Crystal record: Ca2SiF8 (C2/m)

Ca2SiF8 was modelled from Sr2SiF8 (C2/m) by replacing Sr by Ca.

The geometry is from r2SCAN (our DFT code, 500 eV cutoff) under symmetry constraints. Single-point runs followed with the hybrid HSE06 (VASP). Values from PBEsol (our DFT code) follow a separate relaxation.

Computing times, on virtual CPUs of a shared AMD EPYC server
Method | k-points | One run
r2SCAN (our DFT code) | 4×4×6 | 31 s on 1 CPU
PBEsol (our DFT code) | 4×4×6 | 20 s on 1 CPU
SCAN+rVV10 (VASP) | 4×4×6 | not given
DD-PBE0 (our DFT code) | 3×3×3 | 38 s on 1 CPU
HSE06 (VASP) | 3×3×4 | not given
HSE06+BSE (VASP) | 3×3×4 | not given
One run is the wall time to compute the 11-atom cell from scratch, at fixed geometry with those k-points, plus any analysis of its bands, orbitals and charges, which differs between methods. One run of DD-PBE0 (our DFT code) leaves out the run for its permittivity. Semilocal runs correct the energies, forces and stresses of HSE06 (VASP) for a coarse k-mesh, and a single run's time leaves them out. The time of a method with +BSE in its name includes its semilocal bands and screening, but not the run whose gap it borrows.

The HSE06 k-mesh is coarse, which can put its gap about 0.05 eV off.

data_Ca2SiF8
_symmetry_space_group_name_H-M 'C2/m'
_symmetry_Int_Tables_number 12
_cell_length_a 9.184
_cell_length_b 7.019
_cell_length_c 4.434
_cell_angle_alpha 90
_cell_angle_beta 109.45
_cell_angle_gamma 90
loop_
_atom_site_label
_atom_site_fract_x
_atom_site_fract_y
_atom_site_fract_z
F1 0.1127 0 0.7777
F2 0.4059 0 0.1949
F3 0.1167 0.1706 0.241
Si1 0 0 0
Ca1 0.3374 0 0.6476

Ca has 8 F at 2.22 to 2.52 Å; Si has 6 F at 1.65 to 1.72 Å.

At 0 K, r2SCAN finds no imaginary vibration at the zone centre.

Property | Method and value
Band gap (eV) | r2SCAN gives 8.20, HSE06 gives 9.56, PBEsol gives 7.26
Formation energy (eV/atom) | r2SCAN gives −3.884, PBEsol gives −3.622
Volume per atom (Å³) | r2SCAN gives 12.25, PBEsol gives 12.27
Mean static permittivity | r2SCAN gives 6.3, PBEsol gives 7.0
Bulk modulus (GPa) | PBEsol gives 72
Harmonic-mean electron mass (m_e) | r2SCAN gives 0.593, HSE06 gives 0.575, PBEsol gives 0.587

In r2SCAN the gap is direct; the valence edge is mainly F p; the conduction edge is mainly Ca s and F s. The hybrid DD-PBE0 in our DFT code disagrees on the band gap, giving 13.15 eV. Excitons were added by the Bethe-Salpeter equation (HSE06+BSE, in VASP), on PBEsol bands moved rigidly to the gap of HSE06. The equation's k-mesh and limited bands can put its refractive index 5% off, or 10% near the absorption edge. HSE06's gap is often 1 to 3 eV too narrow in a wide-gap crystal, and about 1 eV in a thin film, which puts the excitons too low by as much, and an index up to 15% too high. In HSE06+BSE, the mean refractive index at 589 nm is 1.52.